Relaxed structures: NbO2

In NbO2, a fraction x of the Nb atoms was replaced by V. Every composition used one cell of 12 atoms with 4 of these sites, and the atoms and the lattice relaxed.

NbO2 (Fddd), relaxed in LDA (VASP):
{"group": "Fddd", "origin": 2, "cell": {"a": 5.63, "b": 5.633, "c": 8.636}, "sites": [["Nb", "8a", 0.125, 0.125, 0.125], ["O", "16g", 0.125, 0.125, 0.3707]]}

Nb3VO8 (C222), relaxed in LDA (VASP):
{"group": "C222", "cell": {"a": 5.556, "b": 8.542, "c": 5.557}, "sites": [["Nb", "2c", 0, 0.5, 0.5], ["Nb", "4k", 0.25, 0.25, 0.7596], ["O", "4g", 0, 0.2424, 0], ["O", "4h", 0, 0.258, 0.5], ["O", "8l", 0.2461, 0.0057, 0.754], ["V", "2a", 0, 0, 0]]}

NbVO4 (F222), spin-polarized, relaxed in LDA (VASP):
{"group": "F222", "cell": {"a": 5.428, "b": 5.431, "c": 9.454}, "sites": [["Nb", "4d", 0.25, 0.25, 0.75], ["O", "8g", 0, 0, 0.2098], ["O", "8h", 0.25, 0.25, 0.5384], ["V", "4a", 0, 0, 0]]}

VO2 (I41/amd), spin-polarized, relaxed in LDA (VASP):
{"group": "I4_1/amd", "origin": 2, "cell": {"a": 3.709, "c": 8.97}, "sites": [["O", "8e", 0, 0.25, 0.1625], ["V", "4b", 0, 0.25, 0.375]]}
